Crystal record: Ba2HfVO6 (P4/mmm)

This crystal was derived from Ba2TiMnO6 (P4/mmm; itself made from SrTiO3 by substitution) by replacing Ti by Hf, then replacing Mn by V.

PBE: plane-wave DFT (VASP), gave the structure
SevenNet-l3i5: machine-learned potential, relaxed for itself

Computing times, on virtual CPUs of a shared server
Method | k-points | One run
PBE (VASP) | 7×7×4 | 3 min on 2 CPUs
HSEsol (VASP) | 4×4×2 | 12 min on 16 CPUs
SevenNet-l3i5 | n/a | 1 s on 1 CPU
One run is the wall time to compute the 10-atom cell from scratch, at fixed geometry with those k-points, plus any analysis of its bands, orbitals and charges, which differs between methods.

The density of states is a broadened average over interpolated bands, and can be 20% or more from the value at the Fermi level itself. PBE often misses the gap of magnetic compounds like this one. Bulk Ba2HfVO6 was computed with parallel spins. At its relaxed geometry under PBE, one antiparallel start ends about 65 meV per magnetic atom higher, and no other order was tried.

data_Ba2HfVO6
_symmetry_space_group_name_H-M 'P4/mmm'
_symmetry_Int_Tables_number 123
_cell_length_a 4.113
_cell_length_b 4.113
_cell_length_c 8.135
_cell_angle_alpha 90
_cell_angle_beta 90
_cell_angle_gamma 90
loop_
_atom_site_label
_atom_site_fract_x
_atom_site_fract_y
_atom_site_fract_z
O1 0 0.5 0
O2 0.5 0.5 0.2381
O3 0 0.5 0.5
Hf1 0.5 0.5 0.5
V1 0.5 0.5 0
Ba1 0 0 0.2384

Property | PBE | SevenNet-l3i5
Formation energy (eV/atom) | −2.986 | n/a
Spin moment per atom (μB) | 0.10 | n/a
Volume per atom (Å³) | 13.76 | 13.96
Bulk modulus (GPa) | n/a | 152
Density of states at E_F (states/eV per atom) | 0.30 | n/a

It has no band gap in PBE, and the states at the Fermi level are mainly V d.

At 0 K, SevenNet-l3i5 finds it unstable, with imaginary vibration at the zone centre (down to 175i cm⁻¹).